Crystal record: TiCo2NiSi5 (P3m1)

This crystal was modelled from HfCo2NiSi5 (P3m1; itself made from CoSi2 by substitution) by replacing Hf by Ti.

How was it computed?
Structure relaxed by r2SCAN in the program VASP. Relaxed separately: PBEsol (VASP) and the machine-learned potential MACE-MPA-0.

Computing times, on virtual CPUs of a shared AMD EPYC server
Method | k-points | One run
r2SCAN (VASP) | 10×10×4 | 3.3 min on 2 CPUs
PBEsol (VASP) | 10×10×4 | 2 min on 1 CPU
OFR2 (VASP) | 10×10×4 | 3.7 min on 1 CPU
MACE-MPA-0 | n/a | under 1 s on 1 CPU
One run is the wall time to compute the 9-atom cell from scratch, at fixed geometry with those k-points, plus any analysis of its bands, orbitals and charges, which differs between methods.

The properties listed below are for a state with no moment on Co or Ni. The density of states is a broadened average over interpolated bands, and can be 20% or more from the value at the Fermi level itself.

Where are the atoms?
The crystal is trigonal (P3m1). Its primitive cell in POSCAR format:
TiCo2NiSi5
1.0
0 3.3156 1.9143
0 -3.3156 1.9143
9.3544 0 0
Si Co Ni Ti
5 2 1 1
Direct
0 0 0.7454
0.6667 0.3333 0.4153
0.3333 0.6667 0.5906
0.3333 0.6667 0.0812
0 0 0.2497
0 0 0.0094
0.6667 0.3333 0.6567
0.3333 0.6667 0.3355
0.6667 0.3333 0.9162

What does the calculation predict?
Property | Method and value
Formation energy (eV/atom) | r2SCAN gives −0.477, PBEsol gives −0.596, MACE-MPA-0 gives −0.485
Volume per atom (Å³) | r2SCAN gives 13.19, PBEsol gives 13.13, MACE-MPA-0 gives 13.65
Bulk modulus (GPa) | MACE-MPA-0 gives 165
Density of states at E_F (states/eV per atom) | r2SCAN gives 0.35, PBEsol gives 0.38

It has no band gap in r2SCAN.

What is known of its stability?
At 0 K, MACE-MPA-0 finds no imaginary vibration in a supercell of 36 atoms.